Computed properties of TaWSi2As2 (P4mm)

This crystal was modelled from TaVSi2As2 (P4mm) by replacing V by W.

Method
r2SCAN: meta-GGA DFT (our DFT code), gave the structure
HSE06: hybrid DFT (our DFT code), relaxed for itself

Computing times, on virtual CPUs of a shared AMD EPYC server
Method | k-points | One run
r2SCAN (our DFT code) | 10×10×5 | 46 s on 1 CPU
r2SCAN+SOC (our DFT code) | 10×10×5 | 1.9 min on 1 CPU
MS-PBEl (VASP) | 10×10×5 | not given
HSE06 (our DFT code) | 8×8×4 | 76 s on 2 CPUs
HISS (our DFT code) | 8×8×4 | 84 s on 2 CPUs
One run is the wall time to compute the 6-atom cell from scratch, at fixed geometry with those k-points, plus any analysis of its bands, orbitals and charges, which differs between methods.

The plasma energy is the unscreened one, from the bands' slopes on the Fermi surface, which was sampled on a fine grid of its own, and not on the k-mesh. It is not the plasmon's energy, which is shifted by transitions between bands. Among metals that have been measured, Drude fits to optical data mostly come within 10% of such values for simple and noble metals. They are up to about 40% lower for transition metals and their compounds, and lower still for strongly correlated ones. The mean over directions is a root mean square. Spin-orbit coupling can matter with Ta and W: in tests on metals with 5d elements, it lowered the plasma energy by 5% typically and 17% at most. The product ρλ of resistivity and mean free path follows from the Fermi surface alone, which was sampled on a fine grid of its own, and not on the k-mesh. It assumes one mean free path λ for all electrons, and gives neither ρ nor λ by itself. The smaller it is, the less resistivity a thin film's or wire's surfaces add. As a guide to real films it is rough: among metals that have been measured, fits to resistivity against thickness match it for some, and are larger for most, at times tenfold. The mean over directions is a harmonic one, and can be far from the value in any one direction: here the values in the basal plane and along c differ by a factor of up to 1.9. Spin-orbit coupling can matter with Ta and W: in tests on W and Pt, it raised ρλ by 10 to 25%. HSE06 tends to make a metal's bands too wide and its moments too large, so a GGA is often nearer to measurement.

Structure
The crystal is tetragonal, P4mm (No. 99), with a = 3.493 Å, c = 7.727 Å. Its sites are Si 2c (0, 1/2, 0.743); W 1b (1/2, 1/2, 0.496); As 1a (0, 0, 0.362), 1b (1/2, 1/2, 0.135); Ta 1a (0, 0, 0.999).

Stability
At 0 K, PBEsol in our DFT code finds an imaginary vibration in a supercell of 192 atoms, which may only come from too few k-points, though PBEsol in the program VASP finds no imaginary vibration at the zone centre.

Properties
Property | r2SCAN | HSE06
Formation energy (eV/atom) | −0.314 | −0.365
Volume per atom (Å³) | 15.71 | 15.55
Drude plasma energy (mean over directions), in eV | 3.40 | n/a
Resistivity times mean free path, ρλ (mean over directions), in 10⁻¹⁶ Ω m² | 22.9 | n/a

It has no band gap in r2SCAN. It has none in HSE06 or HISS either.